Relaxed structures: TiPt3

Hydrostatic pressure was applied to TiPt3. The atoms and the lattice relaxed at each pressure.

TiPt3 (Pm-3m), at 4 GPa, relaxed in r2SCAN (our DFT code):
{"group": "Pm-3m", "cell": {"a": 3.901}, "sites": [["Pt", "3c", 0, 0.5, 0.5], ["Ti", "1a", 0, 0, 0]]}

TiPt3 (Pm-3m), at 4 GPa, relaxed in PBEsol (VASP):
{"group": "Pm-3m", "cell": {"a": 3.88}, "sites": [["Pt", "3c", 0, 0.5, 0.5], ["Ti", "1a", 0, 0, 0]]}

TiPt3 (Pm-3m), at 4 GPa, relaxed in r2SCAN+rVV10 (VASP):
{"group": "Pm-3m", "cell": {"a": 3.897}, "sites": [["Pt", "3c", 0, 0.5, 0.5], ["Ti", "1a", 0, 0, 0]]}

TiPt3 (Pm-3m), at 4 GPa, relaxed in MS-PBEl (VASP):
{"group": "Pm-3m", "cell": {"a": 3.882}, "sites": [["Pt", "3c", 0, 0.5, 0.5], ["Ti", "1a", 0, 0, 0]]}

TiPt3 (Pm-3m), at 4 GPa, relaxed in HSE06 (our DFT code):
{"group": "Pm-3m", "cell": {"a": 3.89}, "sites": [["Pt", "3c", 0, 0.5, 0.5], ["Ti", "1a", 0, 0, 0]]}

TiPt3 (Pm-3m), at 4 GPa, relaxed in HISS+SOC (our DFT code):
{"group": "Pm-3m", "cell": {"a": 3.876}, "sites": [["Pt", "3c", 0, 0.5, 0.5], ["Ti", "1a", 0, 0, 0]]}

TiPt3 (Pm-3m), at 8 GPa, relaxed in r2SCAN (our DFT code):
{"group": "Pm-3m", "cell": {"a": 3.883}, "sites": [["Pt", "3c", 0, 0.5, 0.5], ["Ti", "1a", 0, 0, 0]]}

TiPt3 (Pm-3m), at 8 GPa, relaxed in PBEsol (VASP):
{"group": "Pm-3m", "cell": {"a": 3.862}, "sites": [["Pt", "3c", 0, 0.5, 0.5], ["Ti", "1a", 0, 0, 0]]}

TiPt3 (Pm-3m), at 8 GPa, relaxed in r2SCAN+rVV10 (VASP):
{"group": "Pm-3m", "cell": {"a": 3.879}, "sites": [["Pt", "3c", 0, 0.5, 0.5], ["Ti", "1a", 0, 0, 0]]}

TiPt3 (Pm-3m), at 8 GPa, relaxed in MS-PBEl (VASP):
{"group": "Pm-3m", "cell": {"a": 3.864}, "sites": [["Pt", "3c", 0, 0.5, 0.5], ["Ti", "1a", 0, 0, 0]]}

TiPt3 (Pm-3m), at 8 GPa, relaxed in HSE06 (our DFT code):
{"group": "Pm-3m", "cell": {"a": 3.873}, "sites": [["Pt", "3c", 0, 0.5, 0.5], ["Ti", "1a", 0, 0, 0]]}

TiPt3 (Pm-3m), at 8 GPa, relaxed in HISS+SOC (our DFT code):
{"group": "Pm-3m", "cell": {"a": 3.859}, "sites": [["Pt", "3c", 0, 0.5, 0.5], ["Ti", "1a", 0, 0, 0]]}

TiPt3 (Pm-3m), at 12 GPa, relaxed in r2SCAN (our DFT code):
{"group": "Pm-3m", "cell": {"a": 3.866}, "sites": [["Pt", "3c", 0, 0.5, 0.5], ["Ti", "1a", 0, 0, 0]]}

TiPt3 (Pm-3m), at 12 GPa, relaxed in PBEsol (VASP):
{"group": "Pm-3m", "cell": {"a": 3.846}, "sites": [["Pt", "3c", 0, 0.5, 0.5], ["Ti", "1a", 0, 0, 0]]}

TiPt3 (Pm-3m), at 12 GPa, relaxed in LDA (Quantum ESPRESSO):
{"group": "Pm-3m", "cell": {"a": 3.821}, "sites": [["Pt", "3c", 0, 0.5, 0.5], ["Ti", "1a", 0, 0, 0]]}

TiPt3 (Pm-3m), at 12 GPa, relaxed in r2SCAN+rVV10 (VASP):
{"group": "Pm-3m", "cell": {"a": 3.863}, "sites": [["Pt", "3c", 0, 0.5, 0.5], ["Ti", "1a", 0, 0, 0]]}

TiPt3 (Pm-3m), at 12 GPa, relaxed in MS-PBEl (VASP):
{"group": "Pm-3m", "cell": {"a": 3.848}, "sites": [["Pt", "3c", 0, 0.5, 0.5], ["Ti", "1a", 0, 0, 0]]}

TiPt3 (Pm-3m), at 12 GPa, relaxed in HSE06 (our DFT code):
{"group": "Pm-3m", "cell": {"a": 3.856}, "sites": [["Pt", "3c", 0, 0.5, 0.5], ["Ti", "1a", 0, 0, 0]]}

TiPt3 (Pm-3m), at 12 GPa, relaxed in HISS+SOC (our DFT code):
{"group": "Pm-3m", "cell": {"a": 3.843}, "sites": [["Pt", "3c", 0, 0.5, 0.5], ["Ti", "1a", 0, 0, 0]]}
